Relaxed structures: MnGeO3

In MnGeO3, one Mn atom in 8 was replaced by Ga or Au. All runs used one cell of 40 atoms, in which the atoms and the lattice relaxed.

Ga substituting for Mn in MnGeO3 (R-3), 1 in 8, spin-polarized, relaxed in r2SCAN (VASP):
{"group": "R3", "cell": {"a": 10.072, "c": 14.342}, "sites": [["Ga", "3a", 0, 0, 0.6321], ["Ge", "3a", 0, 0, 0.1577], ["Ge", "3a", 0, 0, 0.8422], ["Ge", "9b", 0.0002, 0.4994, 0.8431], ["Ge", "9b", 0.1649, 0.3339, 0.4895], ["Mn", "3a", 0, 0, 0.3634], ["Mn", "9b", 0.0003, 0.5001, 0.6365], ["Mn", "9b", 0.1673, 0.8308, 0.6974], ["O", "9b", 0.006, 0.8236, 0.5756], ["O", "9b", 0.0065, 0.3171, 0.574], ["O", "9b", 0.0176, 0.8568, 0.2417], ["O", "9b", 0.0245, 0.6729, 0.0942], ["O", "9b", 0.0247, 0.173, 0.0925], ["O", "9b", 0.1495, 0.4753, 0.0918], ["O", "9b", 0.1584, 0.0155, 0.7576], ["O", "9b", 0.1746, 0.1496, 0.9076]]}

Ga substituting for Mn in MnGeO3 (R-3), 1 in 8, spin-polarized, relaxed in PBEsol (VASP):
{"group": "R3", "cell": {"a": 10.073, "c": 14.238}, "sites": [["Ga", "3a", 0, 0, 0.6354], ["Ge", "3a", 0, 0, 0.1579], ["Ge", "3a", 0, 0, 0.8423], ["Ge", "9b", 0.1644, 0.3343, 0.4883], ["Ge", "9b", 0.1669, 0.3341, 0.1778], ["Mn", "3a", 0, 0, 0.3637], ["Mn", "9b", 0.0005, 0.5005, 0.6368], ["Mn", "9b", 0.1689, 0.8274, 0.6976], ["O", "9b", 0.0069, 0.8258, 0.5775], ["O", "9b", 0.0073, 0.3199, 0.5741], ["O", "9b", 0.0162, 0.8554, 0.2431], ["O", "9b", 0.0238, 0.6729, 0.0937], ["O", "9b", 0.0252, 0.1734, 0.0918], ["O", "9b", 0.151, 0.4761, 0.0909], ["O", "9b", 0.1565, 0.0129, 0.7544], ["O", "9b", 0.1748, 0.1506, 0.9076]]}

Au substituting for Mn in MnGeO3 (R-3), 1 in 8, spin-polarized, relaxed in r2SCAN (VASP):
{"group": "R3", "cell": {"a": 10.058, "c": 14.471}, "sites": [["Au", "3a", 0, 0, 0.6276], ["Ge", "3a", 0, 0, 0.1554], ["Ge", "3a", 0, 0, 0.8456], ["Ge", "9b", 0.0031, 0.5009, 0.841], ["Ge", "9b", 0.1663, 0.8323, 0.4912], ["Mn", "3a", 0, 0, 0.3618], ["Mn", "9b", 0.0067, 0.5018, 0.3607], ["Mn", "9b", 0.1659, 0.8326, 0.9687], ["O", "9b", 0.0045, 0.3126, 0.5758], ["O", "9b", 0.0058, 0.7995, 0.5737], ["O", "9b", 0.0159, 0.8583, 0.2385], ["O", "9b", 0.0208, 0.1734, 0.0914], ["O", "9b", 0.0212, 0.6724, 0.0904], ["O", "9b", 0.1512, 0.4782, 0.0944], ["O", "9b", 0.1616, 0.0115, 0.7668], ["O", "9b", 0.1727, 0.1472, 0.9106]]}

Au substituting for Mn in MnGeO3 (R-3), 1 in 8, spin-polarized, relaxed in PBEsol (VASP):
{"group": "R3", "cell": {"a": 10.061, "c": 14.317}, "sites": [["Au", "3a", 0, 0, 0.6111], ["Ge", "3a", 0, 0, 0.1555], ["Ge", "3a", 0, 0, 0.8422], ["Ge", "9b", 0.0043, 0.5, 0.8431], ["Ge", "9b", 0.166, 0.8297, 0.4903], ["Mn", "3a", 0, 0, 0.3635], ["Mn", "9b", 0.0006, 0.5024, 0.6355], ["Mn", "9b", 0.0084, 0.5038, 0.3588], ["O", "9b", 0.0064, 0.7941, 0.5763], ["O", "9b", 0.0069, 0.3153, 0.5793], ["O", "9b", 0.0151, 0.8587, 0.2411], ["O", "9b", 0.018, 0.1736, 0.092], ["O", "9b", 0.0188, 0.6743, 0.0889], ["O", "9b", 0.1519, 0.4789, 0.0952], ["O", "9b", 0.1623, 0.0103, 0.765], ["O", "9b", 0.1707, 0.1483, 0.9104]]}
